Relaxed structures: CuTe

One point defect at a time was put into CuTe: Cu vacancy; Te vacancy. The perfect cell has 32 atoms. Its lattice was held, and the atoms relaxed.

CuTe (Pmmn), relaxed in r2SCAN+D3(BJ):
{"group": "Pmmn", "origin": 2, "cell": {"a": 3.236, "b": 3.961, "c": 7.013}, "sites": [["Cu", "2b", 0.25, 0.75, 0.4648], ["Te", "2a", 0.25, 0.25, 0.2285]]}

CuTe (Pmmn), relaxed in rVV10:
{"group": "Pmmn", "origin": 2, "cell": {"a": 3.324, "b": 4.024, "c": 7.105}, "sites": [["Cu", "2b", 0.25, 0.75, 0.4645], ["Te", "2a", 0.25, 0.25, 0.2254]]}

A neutral Cu vacancy in CuTe (Pmmn), 32-atom cell, relaxed in r2SCAN+D3(BJ):
{"group": "Fmm2", "cell": {"a": 12.943, "b": 15.844, "c": 14.025}, "sites": [["Cu", "4a", 0, 0, 0.1368], ["Cu", "8b", 0.25, 0.25, 0.1425], ["Cu", "8c", 0, 0.2478, 0.1459], ["Cu", "8d", 0.2369, 0, 0.6392], ["Cu", "16e", 0.1096, 0.1243, 0.6061], ["Cu", "16e", 0.1283, 0.1239, 0.1101], ["Te", "8c", 0, 0.1213, 0.259], ["Te", "8c", 0, 0.1233, 0.7627], ["Te", "8d", 0.1158, 0, 0.4887], ["Te", "8d", 0.1323, 0, 0.9918], ["Te", "16e", 0.1258, 0.248, 0.9906], ["Te", "16e", 0.2416, 0.1236, 0.7581]]}

A neutral Cu vacancy in CuTe (Pmmn), 32-atom cell, relaxed in rVV10:
{"group": "Fmm2", "cell": {"a": 13.298, "b": 16.096, "c": 14.211}, "sites": [["Cu", "4a", 0, 0, 0.1373], ["Cu", "8b", 0.25, 0.25, 0.1427], ["Cu", "8c", 0, 0.2476, 0.1471], ["Cu", "8d", 0.236, 0, 0.6388], ["Cu", "16e", 0.1079, 0.1243, 0.6052], ["Cu", "16e", 0.1281, 0.1239, 0.1107], ["Te", "8c", 0, 0.1214, 0.261], ["Te", "8c", 0, 0.1218, 0.7637], ["Te", "8d", 0.1157, 0, 0.4867], ["Te", "8d", 0.1323, 0, 0.991], ["Te", "16e", 0.126, 0.2475, 0.9891], ["Te", "16e", 0.2412, 0.1235, 0.7594]]}

A neutral Te vacancy in CuTe (Pmmn), 32-atom cell, relaxed in r2SCAN+D3(BJ):
{"group": "Fmm2", "cell": {"a": 12.943, "b": 15.844, "c": 14.025}, "sites": [["Cu", "8c", 0, 0.1232, 0.2747], ["Cu", "8c", 0, 0.1262, 0.7597], ["Cu", "8d", 0.1121, 0, 0.7134], ["Cu", "8d", 0.143, 0, 0.2637], ["Cu", "16e", 0.1289, 0.2449, 0.2292], ["Cu", "16e", 0.2304, 0.1249, 0.7665], ["Te", "4a", 0, 0, 0.3926], ["Te", "8b", 0.25, 0.25, 0.3844], ["Te", "8c", 0, 0.2447, 0.8831], ["Te", "8d", 0.193, 0, 0.8785], ["Te", "16e", 0.1205, 0.1325, 0.6045], ["Te", "16e", 0.126, 0.1123, 0.126]]}

A neutral Te vacancy in CuTe (Pmmn), 32-atom cell, relaxed in rVV10:
{"group": "Fmm2", "cell": {"a": 13.298, "b": 16.096, "c": 14.211}, "sites": [["Cu", "8c", 0, 0.1243, 0.274], ["Cu", "8c", 0, 0.1306, 0.757], ["Cu", "8d", 0.1089, 0, 0.7185], ["Cu", "8d", 0.1413, 0, 0.263], ["Cu", "16e", 0.1334, 0.244, 0.2275], ["Cu", "16e", 0.2307, 0.1245, 0.7677], ["Te", "4a", 0, 0, 0.3932], ["Te", "8b", 0.25, 0.25, 0.3871], ["Te", "8c", 0, 0.245, 0.8843], ["Te", "8d", 0.1992, 0, 0.8816], ["Te", "16e", 0.1223, 0.1308, 0.6039], ["Te", "16e", 0.1249, 0.1121, 0.1229]]}
